Relaxed structures: ScCu2In

Films of ScCu2In with (110) faces were cut to different thicknesses. Each has the bulk's composition, and bare surfaces. The in-plane lattice was held at the bulk's, and all atoms relaxed.

The (110) surface of ScCu2In (Fm-3m), 4.5 Å film, relaxed in PBEsol (GPAW):
8
Lattice="4.4666 0 0 0 6.3167 0 0 0 15.2333" pbc="T T F"
Cu 0 1.595 6.548
In 2.233 3.158 6.474
Cu 0 4.721 6.548
Sc 2.233 0 6.564
Cu 2.233 1.563 8.685
Sc 0 3.158 8.669
Cu 2.233 4.754 8.685
In 0 0 8.759
